Relaxed structures: ZrTaTi2Si4

Hydrostatic pressure was applied to ZrTaTi2Si4. The atoms and the lattice relaxed at each pressure.

ZrTaTi2Si4 (Pmmm), unstable to distortion according to a learned potential, relaxed in PBEsol (Quantum ESPRESSO):
{"group": "Pmmm", "cell": {"a": 3.642, "b": 4.442, "c": 7.576}, "sites": [["Si", "2q", 0, 0, 0.2563], ["Si", "2t", 0.5, 0.5, 0.2562], ["Ta", "1d", 0.5, 0, 0.5], ["Ti", "1e", 0, 0.5, 0], ["Ti", "1g", 0, 0.5, 0.5], ["Zr", "1b", 0.5, 0, 0]]}

ZrTaTi2Si4 (Pmmm), at 2 GPa, relaxed in PBEsol (Quantum ESPRESSO):
{"group": "Pmmm", "cell": {"a": 3.627, "b": 4.406, "c": 7.563}, "sites": [["Si", "2q", 0, 0, 0.2561], ["Si", "2t", 0.5, 0.5, 0.2561], ["Ta", "1d", 0.5, 0, 0.5], ["Ti", "1e", 0, 0.5, 0], ["Ti", "1g", 0, 0.5, 0.5], ["Zr", "1b", 0.5, 0, 0]]}

ZrTaTi2Si4 (Pmmm), at 4 GPa, relaxed in PBEsol (Quantum ESPRESSO):
{"group": "Pmmm", "cell": {"a": 3.613, "b": 4.373, "c": 7.551}, "sites": [["Si", "2q", 0, 0, 0.2559], ["Si", "2t", 0.5, 0.5, 0.256], ["Ta", "1d", 0.5, 0, 0.5], ["Ti", "1e", 0, 0.5, 0], ["Ti", "1g", 0, 0.5, 0.5], ["Zr", "1b", 0.5, 0, 0]]}

ZrTaTi2Si4 (started in Pmmm), at 6 GPa, relaxed in PBEsol (Quantum ESPRESSO):
{"group": "Pmm2", "cell": {"a": 3.599, "b": 7.539, "c": 4.342}, "sites": [["Si", "2g", 0, 0.2557, 0.5517], ["Si", "2h", 0.5, 0.2559, 0.0508], ["Ta", "1d", 0.5, 0.5, 0.5498], ["Ti", "1a", 0, 0, 0.0506], ["Ti", "1b", 0, 0.5, 0.0501], ["Zr", "1c", 0.5, 0, 0.5504]]}

ZrTaTi2Si4 (started in Pmmm), at 8 GPa, relaxed in PBEsol (Quantum ESPRESSO):
{"group": "Pmm2", "cell": {"a": 3.585, "b": 7.531, "c": 4.312}, "sites": [["Si", "2g", 0, 0.2556, 0.551], ["Si", "2h", 0.5, 0.2558, 0.0507], ["Ta", "1d", 0.5, 0.5, 0.5506], ["Ti", "1a", 0, 0, 0.0506], ["Ti", "1b", 0, 0.5, 0.0507], ["Zr", "1c", 0.5, 0, 0.5506]]}
